Relaxed structures: TaVSi

One point defect at a time was put into TaVSi: V-on-Si antisite (6-fold site); V-on-Ta antisite. The perfect cell has 27 atoms. Its lattice was held, and the atoms relaxed.

A neutral V-on-Si antisite (6-fold site) in TaVSi (P-62m), 27-atom cell, spin-polarized, relaxed in r2SCAN:
{"group": "R3m", "cell": {"a": 11.59, "c": 10.212}, "sites": [["Si", "3a", 0, 0, 0.3346], ["Si", "3a", 0, 0, 0.9978], ["Si", "18c", 0.0001, 0.3338, 0.8333], ["Ta", "9b", 0.1934, 0.3867, 0.3337], ["Ta", "9b", 0.1966, 0.3931, 0.6665], ["Ta", "9b", 0.1966, 0.3933, 0.9998], ["V", "3a", 0, 0, 0.6675], ["V", "9b", 0.0845, 0.169, 0.1659], ["V", "9b", 0.0848, 0.1695, 0.5017], ["V", "9b", 0.0854, 0.1708, 0.8325]]}

A neutral V-on-Si antisite (6-fold site) in TaVSi (P-62m), 27-atom cell, spin-polarized, relaxed in PBEsol:
{"group": "R3m", "cell": {"a": 11.577, "c": 9.989}, "sites": [["Si", "3a", 0, 0, 0.3339], ["Si", "3a", 0, 0, 0.9979], ["Si", "18c", 0.0003, 0.333, 0.1664], ["Ta", "9b", 0.1935, 0.387, 0.3336], ["Ta", "9b", 0.1975, 0.395, 0.9997], ["Ta", "9b", 0.1985, 0.397, 0.6658], ["V", "3a", 0, 0, 0.6697], ["V", "9b", 0.0849, 0.1699, 0.503], ["V", "9b", 0.0853, 0.1707, 0.1665], ["V", "9b", 0.0862, 0.1725, 0.8314]]}

A neutral V-on-Ta antisite in TaVSi (P-62m), 27-atom cell, spin-polarized, relaxed in r2SCAN (doubtful):
27
Lattice="-6.6916 0 -3.404 3.3458 5.7951 -3.404 3.3458 -5.7951 -3.404" pbc="T T T"
V -0.858 -1.477 -8.506
V 1.708 0.004 -8.506
V -0.856 1.483 -8.53
Ta -1.969 -3.444 -6.802
Ta 1.363 -2.361 -6.796
Ta -2.723 0.022 -6.816
Si -0.001 0.003 -6.81
Ta 3.967 -0.017 -6.802
Ta 1.343 2.369 -6.816
Ta -1.981 3.431 -6.818
Si -3.34 5.785 -6.809
V 2.493 -4.318 -5.093
Si 0.02 -3.847 -5.068
Si -3.371 -1.93 -5.145
Si 3.322 -1.941 -5.068
V -0.854 -1.477 -5.103
V -4.984 -0.002 -5.113
V 1.706 0.001 -5.103
V -0.851 1.474 -5.101
Si -3.341 1.934 -5.104
Si 3.357 1.954 -5.145
Si -0.005 3.861 -5.104
V 2.494 4.315 -5.113
V 1.37 -2.372 -3.404
Ta -2.73 -0.002 -3.403
Si 0.009 -0.015 -3.402
Ta 1.366 2.363 -3.403

A neutral V-on-Ta antisite in TaVSi (P-62m), 27-atom cell, spin-polarized, relaxed in PBEsol:
27
Lattice="-6.6839 0 -3.3296 3.3419 5.7884 -3.3296 3.3419 -5.7884 -3.3296" pbc="T T T"
V -0.861 -1.49 -8.321
V 1.721 0 -8.321
V -0.865 1.498 -8.345
Si 0.003 -0.006 -6.661
Ta -2.699 0.059 -6.676
Ta 1.298 2.367 -6.676
Ta -1.986 3.441 -6.678
Si -3.339 5.783 -6.658
Ta -1.948 -3.47 -6.645
Ta 1.363 -2.361 -6.638
Ta 3.979 -0.048 -6.645
Si -3.37 -1.921 -5.057
Si 3.349 1.958 -5.057
V 2.485 -4.304 -4.972
V -0.854 -1.494 -4.984
V -4.968 -0.003 -5.006
V 1.721 -0.007 -4.984
V -0.854 1.479 -4.997
Si -3.332 1.936 -4.993
Si -0.011 3.853 -4.993
V 2.486 4.301 -5.006
Si 0.029 -3.848 -4.933
Si 3.318 -1.95 -4.933
V 1.337 -2.316 -3.331
Ta -2.719 -0.005 -3.328
Si 0.01 -0.017 -3.328
Ta 1.363 2.352 -3.328
